Crystal record: Ta2WAl9 (Fmmm)

This crystal was built from Ta2NbAl9 (Fmmm; itself made from TaAl3 by substitution) by replacing Nb by W.

We optimised the atoms and lattice with plane-wave PBE in GPAW, keeping the symmetry. For comparison we relaxed it with the machine-learned potential MACE-MPA-0.

Computing times, on virtual CPUs of a shared server
Method | k-points | One run
PBE (GPAW) | 7×7×7 | 2.1 min on 8 CPUs
r2SCAN (VASP) | 7×7×7 | not given
MACE-MPA-0 | n/a | under 1 s on 1 CPU
One run is the wall time to compute the 12-atom cell from scratch, at fixed geometry with those k-points, plus any analysis of its bands, orbitals and charges, which differs between methods.

The density of states is a broadened average over interpolated bands, and can be 20% or more from the value at the Fermi level itself.

The crystal is orthorhombic (Fmmm). Its primitive cell in extended XYZ format, in Å:
12
Lattice="0 2.7225 4.2419 0 -2.7225 4.2419 8.1657 2.7225 0" pbc="T T T"
Al 5.462 2.722 4.242
Al 6.81 1.361 2.121
Al 4.083 1.361 2.121
Al 0 0 0
Al 1.356 1.361 2.121
Al 6.81 1.361 6.363
Al 2.704 0 4.242
Al 4.083 1.361 6.363
Al 1.356 1.361 6.363
W 0 0 4.242
Ta 5.453 0 4.242
Ta 2.713 2.722 4.242

Formation energy (eV/atom): PBE gives −0.247, MACE-MPA-0 gives −0.284
Volume per atom (Å³): PBE gives 15.72, MACE-MPA-0 gives 14.96
Bulk modulus (GPa): MACE-MPA-0 gives 161
Density of states within 0.4 eV of E_F (states/eV per atom): PBE gives 0.29

It has no band gap in PBE, and the states at the Fermi level are mainly W d and Ta d.

At 0 K, MACE-MPA-0 finds no imaginary vibration in a supercell of 48 atoms.